Crystal record: NiMoO3F2 (Cmcm)

The starting structure is that of CuWO3F2 (P21/m), with Cu replaced by Ni, and W replaced by Mo.

Method
VASP relaxed the atoms and the lattice in PBE+U, with PBE PAW potentials (O, F, Ni_pv, Mo_pv), a 520 eV cutoff, Gaussian smearing of 0.05 eV, U = 6.2 eV on Ni d, U = 4.38 eV on Mo d and 5×4×2 k-points along the computed cell's own vectors. r2SCAN was run once at that geometry, with no U, from the same starting spins. The spins are collinear and spin–orbit coupling is left out, so no moment has an orbital part. An atom's moment is the part within a sphere round it, so the atoms' moments needn't add up to the cell's. In a test, such moments on V to Ni lay typically 0.2 to 0.4 μB from measured ordered moments. In a test, a search of spin orders like the one below ended with antiparallel spins for three in four known antiferromagnets, and with parallel ones for seven in eight ferromagnets.

Computing times, on virtual CPUs of a shared server
Method | k-points | Work | Runs | Total CPU time
PBE+U (VASP) | 5×4×2 | 1 cell of 28 atoms, relaxed | 7 | 9.9 h
r2SCAN (VASP) | 5×4×2 | 1 cell of 28 atoms, fixed geometry | 1 | 3.2 h
A total includes any relaxation, mostly from another method's geometry, and further runs for band edges, spin states, other properties or references, whose cells and meshes can differ.

The PBE+U formation energy is against the pure elements, each relaxed by the same method but with no U on Ni or Mo. It includes the fitted corrections of Wang et al. (2021) that the Materials Project uses: −0.687 eV for each O, −0.462 eV for each F, −2.541 eV for each Ni and −3.202 eV for each Mo. In a test on known compounds, such values lay typically 0.05 eV per atom from measured enthalpies, and over 0.18 in one case of ten. It doesn't show whether the crystal is stable against other compounds.

Structure
The crystal is orthorhombic (Cmcm). Its 28-atom cell in JSON:
{"lattice_angstrom": [[-1.5645, 0.0, 5.1944], [7.1526, 0.0, -0.3126], [0.0, 9.8576, 0.0]], "species": ["O", "O", "O", "O", "O", "O", "O", "O", "O", "O", "O", "O", "F", "F", "F", "F", "F", "F", "F", "F", "Ni", "Ni", "Ni", "Ni", "Mo", "Mo", "Mo", "Mo"], "fractional": [[0.8162, 0.0791, 0.6148], [0.1838, 0.4209, 0.3852], [0.1838, 0.4209, 0.1148], [0.8603, 0.0901, 0.25], [0.1397, 0.4099, 0.75], [0.8162, 0.0791, 0.8852], [0.8162, 0.5791, 0.6148], [0.1838, 0.9209, 0.3852], [0.1838, 0.9209, 0.1148], [0.8603, 0.5901, 0.25], [0.1397, 0.9099, 0.75], [0.8162, 0.5791, 0.8852], [0.36, 0.215, 0.8972], [0.64, 0.285, 0.1028], [0.64, 0.285, 0.3972], [0.36, 0.215, 0.6028], [0.36, 0.715, 0.8972], [0.64, 0.785, 0.1028], [0.64, 0.785, 0.3972], [0.36, 0.715, 0.6028], [0.5, 0.0, 0.5], [0.5, 0.0, 0.0], [0.5, 0.5, 0.5], [0.5, 0.5, 0.0], [0.9686, 0.3671, 0.25], [0.0314, 0.1329, 0.75], [0.9686, 0.8671, 0.25], [0.0314, 0.6329, 0.75]]}

Spin moments in μB, in the same order of atoms:
PBE+U: 0.01 −0.01 0.01 0.00 0.00 −0.01 −0.01 0.01 −0.01 0.00 0.00 0.01 0.00 0.00 0.00 0.00 0.00 0.00 0.00 0.00 1.84 −1.84 −1.84 1.84 0.00 0.00 0.00 0.00
r2SCAN: 0.03 −0.03 0.03 0.00 0.00 −0.03 −0.03 0.03 −0.03 0.00 0.00 0.03 0.00 0.00 0.00 0.00 0.00 0.00 0.00 0.00 1.76 −1.76 −1.76 1.76 0.00 0.00 0.00 0.00

Results
Property | Method and value
Net spin moment of the 28-atom cell | PBE+U gives 0.00 μB, r2SCAN gives 0.00 μB
Formation energy | PBE+U gives −2.127 eV/atom
Volume | PBE+U gives 12.91 Å³ per atom

In PBE+U the state given has antiparallel spins that cancel, and a gap at the computed k-points. Its spins started with sizes of 3 μB on Ni. The cell was doubled to hold this order. The crystal was first relaxed from a start with parallel spins, and two other patterns of signs were then tried at that geometry. The lower lay 4 meV per atom of Ni below the first state, so it was relaxed in its turn and is the one given. The first had parallel spins, with a net moment of 8.00 μB for this cell. So small a difference leaves the true order open. The relaxation kept the symmetry of the atoms and their starting spins. Any distortions of under 0.02 Å were then averaged out. The crystal started in the space group P21/m and ended in Cmcm. That change may belong to this one state at 0 K, and need not be seen in a sample.